Relaxed structures: In8Se5S3

Sheets with different numbers of (100) layers were taken from layered In8Se5S3, stacked as in the bulk. Indices refer to the conventional cell of the ordered crystal (Cm). On the hexagonal axes of the simpler crystal in which S and Se aren't told apart, (100) is of the type {0001}. Each sheet stands free in vacuum, and its atoms and in-plane lattice relaxed.

A sheet of In8Se5S3 (Cm), 1 layer, relaxed in PBE+D3(BJ) (GPAW):
16
Lattice="13.6852 0 0 0 3.9568 0 0 0 18.4722" pbc="T T F"
Se 1.129 1.978 6.484
Se 7.975 1.978 6.537
S 4.561 0 6.686
S 11.39 0 6.707
In 13.669 0 7.827
In 3.425 1.978 7.817
In 6.812 0 7.863
In 10.275 1.978 7.861
In 0.026 0 10.614
In 6.813 0 10.65
In 3.384 1.978 10.604
In 10.276 1.978 10.65
S 1.133 1.978 11.764
Se 4.504 0 11.955
Se 11.442 0 11.971
Se 7.976 1.978 11.968

A sheet of In8Se5S3 (Cm), 2 layers, relaxed in PBE+D3(BJ) (GPAW):
32
Lattice="13.6995 0 0 0 3.9613 0 0 0 26.7042" pbc="T T F"
Se 1.126 1.981 6.491
Se 7.99 1.981 6.516
S 4.553 0 6.682
S 11.406 0 6.709
In 6.819 0 7.83
In 13.683 0 7.833
In 3.424 1.981 7.821
In 10.285 1.981 7.855
In 0.027 0 10.621
In 6.821 0 10.612
In 3.382 1.981 10.608
In 10.288 1.981 10.643
S 1.131 1.981 11.77
Se 4.524 0 11.931
Se 7.973 1.981 11.927
Se 11.451 0 11.959
Se 2.216 0 14.73
Se 9.078 0 14.809
S 5.663 1.981 14.925
S 12.496 1.981 14.944
In 4.519 0 16.046
In 11.392 0 16.104
In 1.074 1.981 16.063
In 7.906 1.981 16.117
In 4.481 0 18.835
In 1.118 1.981 18.85
In 11.387 0 18.893
In 7.91 1.981 18.9
S 2.229 0 19.993
Se 9.083 0 20.207
Se 5.595 1.981 20.192
Se 12.551 1.981 20.213
